Relaxed structures: WFeIr6

In WFeIr6, one Ir atom in 24 (site 2 of 2) was replaced by Ag, Pt or Au. All runs used one cell of 32 atoms, in which the atoms and the lattice relaxed.

Ag substituting for Ir (site 2 of 2) in WFeIr6 (P4/mmm), 1 in 24, spin-polarized, relaxed in PBEsol:
32
Lattice="-5.3945 5.3945 0 -5.4191 -5.4191 0.0001 0 0 7.6631" pbc="T T T"
W -5.408 -0.014 0.003
Ir -6.777 -4.058 1.916
Ag -4.022 -4.022 1.916
Ir -9.453 -1.383 1.916
Ir -6.76 -1.366 1.916
Ir -1.353 -1.353 1.916
Ir -4.062 -1.312 1.916
Ir -6.707 1.332 1.916
Ir -4.041 1.353 1.916
Ir -5.444 -2.704 3.848
Ir -8.099 -0.05 3.848
W -5.408 -0.014 3.829
Ir -2.704 -0.01 3.835
Ir -5.404 2.691 3.835
Fe -2.697 2.697 3.832
Fe -2.7 -2.7 3.863
W -0.03 -0.03 3.863
Ir -4.072 -4.072 5.747
Ir -6.757 -1.362 5.747
Ir -4.048 -1.374 5.747
Ir -1.344 -1.344 5.747
Ir -6.768 1.347 5.747
Ir -4.057 1.337 5.747
Ir -1.363 1.35 5.747
Ir -4.044 4.032 5.747
Ir -5.444 -2.704 7.647
Fe -2.7 -2.7 7.632
Ir -8.099 -0.05 7.647
W -0.03 -0.03 7.632
Ir -2.704 -0.01 7.659
Ir -5.404 2.69 7.659
Fe -2.697 2.697 7.662

Ag substituting for Ir (site 2 of 2) in WFeIr6 (P4/mmm), 1 in 24, spin-polarized, relaxed in r2SCAN:
32
Lattice="-5.4161 5.4161 0 -5.4533 -5.4533 0 0 0 7.7159" pbc="T T T"
W -5.438 -0.022 0.003
Fe -2.709 2.707 0.001
Ir -6.806 -4.094 1.929
Ag -4.048 -4.048 1.929
Ir -9.51 -1.39 1.929
Ir -6.787 -1.371 1.929
Ir -1.352 -1.352 1.929
Ir -4.088 -1.319 1.929
Ir -6.735 1.328 1.929
Ir -4.068 1.348 1.929
Ir -5.474 -2.726 3.874
Fe -2.719 -2.719 3.89
Ir -8.142 -0.058 3.874
W -5.438 -0.022 3.855
Ir -2.718 -0.012 3.862
W -0.036 -0.036 3.895
Ir -5.428 2.699 3.862
Fe -2.709 2.707 3.857
Ir -4.109 -4.109 5.787
Ir -6.781 -1.365 5.787
Ir -4.076 -1.379 5.787
Ir -1.342 -1.342 5.787
Ir -6.795 1.34 5.787
Ir -4.086 1.33 5.787
Ir -1.363 1.35 5.787
Ir -4.066 4.053 5.787
Ir -5.474 -2.726 7.7
Fe -2.719 -2.719 7.684
Ir -8.142 -0.058 7.7
Ir -2.718 -0.012 7.712
W -0.036 -0.036 7.679
Ir -5.428 2.699 7.712

Pt substituting for Ir (site 2 of 2) in WFeIr6 (P4/mmm), 1 in 24, spin-polarized, relaxed in PBEsol:
32
Lattice="-5.3989 5.3989 0 -5.4084 -5.4084 0 0 0 7.6496" pbc="T T T"
W -5.404 -0.006 0.001
Fe -2.699 2.7 -0.001
Pt -4.043 -4.043 1.912
Ir -6.757 -1.359 1.912
Ir -1.352 -1.352 1.912
Ir -4.054 -1.339 1.912
Ir -6.738 1.345 1.912
Ir -4.047 1.352 1.912
Ir -1.356 1.355 1.912
Ir -4.044 4.043 1.912
Ir -5.416 -2.702 3.831
Fe -2.699 -2.699 3.838
Ir -8.1 -0.017 3.831
W -5.404 -0.006 3.823
Ir -2.701 -0.004 3.826
W -0.014 -0.014 3.841
Ir -5.403 2.698 3.826
Fe -2.699 2.7 3.825
Ir -4.058 -4.058 5.737
Ir -6.755 -1.356 5.737
Ir -4.048 -1.36 5.737
Ir -1.348 -1.348 5.737
Ir -4.052 1.347 5.737
Ir -6.759 1.351 5.737
Ir -1.355 1.351 5.737
Ir -4.047 4.044 5.737
Ir -5.416 -2.702 7.644
Fe -2.699 -2.699 7.637
Ir -8.101 -0.017 7.644
Ir -2.701 -0.004 7.648
W -0.014 -0.014 7.634
Ir -5.403 2.698 7.648

Pt substituting for Ir (site 2 of 2) in WFeIr6 (P4/mmm), 1 in 24, spin-polarized, relaxed in r2SCAN:
32
Lattice="-5.4251 5.4251 0 -5.4378 -5.4378 0 0 0 7.7" pbc="T T T"
W -5.433 -0.008 0.001
Fe -2.712 2.713 0.001
Ir -6.79 -4.083 1.925
Pt -4.067 -4.067 1.925
Ir -9.509 -1.365 1.925
Ir -6.784 -1.359 1.925
Ir -1.352 -1.352 1.925
Ir -4.083 -1.34 1.925
Ir -6.765 1.343 1.925
Ir -4.074 1.351 1.925
W -5.433 -0.008 3.849
Fe -2.713 2.713 3.849
Ir -5.444 -2.718 3.855
Fe -2.715 -2.715 3.862
Ir -8.143 -0.019 3.855
Ir -2.715 -0.006 3.851
W -0.017 -0.017 3.869
Ir -5.431 2.71 3.851
Ir -4.088 -4.088 5.775
Ir -6.781 -1.356 5.775
Ir -4.076 -1.362 5.775
Ir -1.346 -1.346 5.775
Ir -6.787 1.349 5.775
Ir -4.08 1.345 5.775
Ir -1.355 1.351 5.775
Ir -4.074 4.07 5.775
Ir -5.444 -2.718 7.695
Fe -2.715 -2.715 7.688
Ir -8.143 -0.019 7.695
Ir -2.715 -0.006 7.699
W -0.017 -0.017 7.681
Ir -5.431 2.71 7.699

Au substituting for Ir (site 2 of 2) in WFeIr6 (P4/mmm), 1 in 24, spin-polarized, relaxed in PBEsol:
32
Lattice="-5.3988 5.3988 0 -5.4194 -5.4194 0 0 0 7.6654" pbc="T T T"
W -5.411 -0.012 0.003
Au -4.03 -4.03 1.916
Ir -6.763 -1.364 1.916
Ir -1.351 -1.351 1.916
Ir -4.063 -1.315 1.916
Ir -6.714 1.335 1.916
Ir -4.046 1.353 1.916
Ir -1.364 1.36 1.916
Ir -4.039 4.035 1.916
Ir -5.442 -2.703 3.85
Ir -8.101 -0.044 3.85
W -5.411 -0.012 3.83
Ir -2.704 -0.008 3.836
Ir -5.407 2.694 3.836
Fe -2.7 2.699 3.834
Fe -2.697 -2.697 3.866
W -0.03 -0.03 3.866
Ir -4.071 -4.071 5.749
Ir -6.759 -1.36 5.749
Ir -4.051 -1.369 5.749
Ir -1.345 -1.345 5.749
Ir -6.768 1.348 5.749
Ir -4.059 1.34 5.749
Ir -1.361 1.35 5.749
Ir -4.048 4.038 5.749
Ir -5.442 -2.703 7.648
Fe -2.697 -2.697 7.632
Ir -8.101 -0.044 7.648
W -0.03 -0.03 7.633
Ir -2.704 -0.008 7.662
Ir -5.407 2.694 7.662
Fe -2.7 2.699 7.664

Au substituting for Ir (site 2 of 2) in WFeIr6 (P4/mmm), 1 in 24, spin-polarized, relaxed in r2SCAN:
32
Lattice="-5.4229 5.4229 0 -5.452 -5.452 0 0 0 7.7151" pbc="T T T"
W -5.441 -0.018 0.003
Fe -2.712 2.711 0
Au -4.055 -4.055 1.929
Ir -6.791 -1.368 1.929
Ir -1.351 -1.351 1.929
Ir -4.091 -1.321 1.929
Ir -6.744 1.332 1.929
Ir -4.073 1.349 1.929
Ir -1.36 1.358 1.929
Ir -4.065 4.063 1.929
Ir -5.471 -2.722 3.874
Fe -2.715 -2.715 3.892
Ir -8.145 -0.048 3.874
W -5.441 -0.018 3.855
Ir -2.718 -0.01 3.86
W -0.036 -0.036 3.895
Ir -5.433 2.705 3.86
Fe -2.712 2.711 3.857
Ir -4.105 -4.105 5.786
Ir -6.784 -1.361 5.786
Ir -4.079 -1.374 5.786
Ir -1.344 -1.344 5.786
Ir -6.796 1.344 5.786
Ir -4.087 1.336 5.786
Ir -1.361 1.35 5.786
Ir -4.073 4.062 5.786
Ir -5.471 -2.722 7.699
Fe -2.715 -2.715 7.681
Ir -8.145 -0.048 7.699
Ir -2.718 -0.01 7.712
W -0.036 -0.036 7.678
Ir -5.433 2.705 7.712
